Trigonal Sn2W2S4TeSe3 from first principles

Sn2W2S4TeSe3 was derived from MoReS2Se2 (P3m1; itself made from MoS2 by substitution) by replacing Mo by Sn, then replacing Re by W, then replacing 25% of the Se by Te in an ordered pattern. Its cell repeats the parent's along one axis only, so it is a superlattice, whose gap and energy can be far from those of a well-mixed alloy.

We optimised the atoms and lattice with plane-wave rVV10 in the DFT code, keeping the symmetry. We then ran r2SCAN on the result.

Computing times, on virtual CPUs of a shared Intel Xeon (Granite Rapids) server
Method | k-points | One run
rVV10 | 10×10×1 | 96 s on 1 CPU
r2SCAN | 10×10×1 | 55 s on 1 CPU
One run is the wall time to compute the 12-atom cell from scratch, at fixed geometry with those k-points, plus any analysis of its bands, orbitals and charges, which differs between methods.

The density of states is a broadened average over interpolated bands, and can be 20% or more from the value at the Fermi level itself. The formation energy's elemental references include the S8 molecule. The geometry comes from the rVV10 functional, which tends to make lattice constants too large, by up to about 3%.

The crystal is trigonal (P3m1). Its primitive cell in extended XYZ format, in Å:
12
Lattice="1.7674 3.0613 0 1.7674 -3.0613 0 0 0 -25.4705" pbc="T T T"
S 0 0 -7.777
S 0 0 -20.722
S 1.767 1.02 -4.915
S 1.767 1.02 -17.819
Te 0 0 -11.095
Se 0 0 -23.84
Se 1.767 1.02 -1.444
Se 1.767 1.02 -14.334
Sn 0 0 -3.288
Sn 0 0 -16.196
W 1.767 1.02 -9.205
W 1.767 1.02 -22.187

Property | rVV10 | r2SCAN
Formation energy (eV/atom) | −0.239 | n/a
Volume per atom (Å³) | 22.97 | n/a
Density of states within 0.4 eV of E_F (states/eV per atom) | 0.26 | 0.21

It has no band gap in rVV10.